Relaxed structures: CrSn2

Biaxial strain was applied to CrSn2 in the (0001) plane. Positive strain is tensile. The atoms and the rest of the lattice relaxed, so that the only stress is the imposed one.

CrSn2 (P6222), spin-polarized, relaxed in r2SCAN (VASP) (doubtful):
{"group": "P6_222", "cell": {"a": 5.387, "c": 8.075}, "sites": [["Cr", "3c", 0, 0.5, "2/3"], ["Sn", "6i", 0.1696, 0.3393, 0]]}

CrSn2 (P6222), -1.5% biaxial strain in the (0001) plane, spin-polarized, relaxed in PBEsol (GPAW):
{"group": "P6_222", "cell": {"a": 5.157, "c": 7.477}, "sites": [["Cr", "3c", 0, 0.5, "2/3"], ["Sn", "6i", 0.1707, 0.3414, 0]]}

CrSn2 (P6222), -1.5% biaxial strain in the (0001) plane, spin-polarized, relaxed in r2SCAN (VASP) (doubtful):
{"group": "P6_222", "cell": {"a": 5.307, "c": 8.166}, "sites": [["Cr", "3c", 0, 0.5, "2/3"], ["Sn", "6i", 0.169, 0.338, 0]]}

CrSn2 (P6222), -0.75% biaxial strain in the (0001) plane, spin-polarized, relaxed in PBEsol (GPAW):
{"group": "P6_222", "cell": {"a": 5.196, "c": 7.448}, "sites": [["Cr", "3c", 0, 0.5, "2/3"], ["Sn", "6i", 0.171, 0.342, 0]]}

CrSn2 (P6222), -0.75% biaxial strain in the (0001) plane, spin-polarized, relaxed in r2SCAN (VASP) (doubtful):
{"group": "P6_222", "cell": {"a": 5.348, "c": 8.123}, "sites": [["Cr", "3c", 0, 0.5, "2/3"], ["Sn", "6i", 0.1693, 0.3386, 0]]}

CrSn2 (P6222), +0.75% biaxial strain in the (0001) plane, spin-polarized, relaxed in PBEsol (GPAW):
{"group": "P6_222", "cell": {"a": 5.275, "c": 7.396}, "sites": [["Cr", "3c", 0, 0.5, "2/3"], ["Sn", "6i", 0.1718, 0.3436, 0]]}

CrSn2 (P6222), +0.75% biaxial strain in the (0001) plane, spin-polarized, relaxed in r2SCAN (VASP) (doubtful):
{"group": "P6_222", "cell": {"a": 5.428, "c": 8.021}, "sites": [["Cr", "3c", 0, 0.5, "2/3"], ["Sn", "6i", 0.17, 0.34, 0]]}

CrSn2 (P6222), +1.5% biaxial strain in the (0001) plane, spin-polarized, relaxed in PBEsol (GPAW):
{"group": "P6_222", "cell": {"a": 5.314, "c": 7.369}, "sites": [["Cr", "3c", 0, 0.5, "2/3"], ["Sn", "6i", 0.1722, 0.3445, 0]]}

CrSn2 (P6222), +1.5% biaxial strain in the (0001) plane, spin-polarized, relaxed in r2SCAN (VASP) (doubtful):
{"group": "P6_222", "cell": {"a": 5.469, "c": 7.966}, "sites": [["Cr", "3c", 0, 0.5, "2/3"], ["Sn", "6i", 0.1703, 0.3406, 0]]}

CrSn2 (P6222), +1.5% biaxial strain in the (0001) plane, other dimensions held, spin-polarized, relaxed in PBEsol (GPAW):
{"group": "P6_222", "cell": {"a": 5.314, "c": 7.422}, "sites": [["Cr", "3c", 0, 0.5, "2/3"], ["Sn", "6i", 0.1721, 0.3441, 0]]}

CrSn2 (P6222), +1.5% biaxial strain in the (0001) plane, other dimensions held, spin-polarized, relaxed in r2SCAN (VASP) (doubtful):
{"group": "P6_222", "cell": {"a": 5.469, "c": 8.073}, "sites": [["Cr", "3c", 0, 0.5, "2/3"], ["Sn", "6i", 0.1698, 0.3396, 0]]}
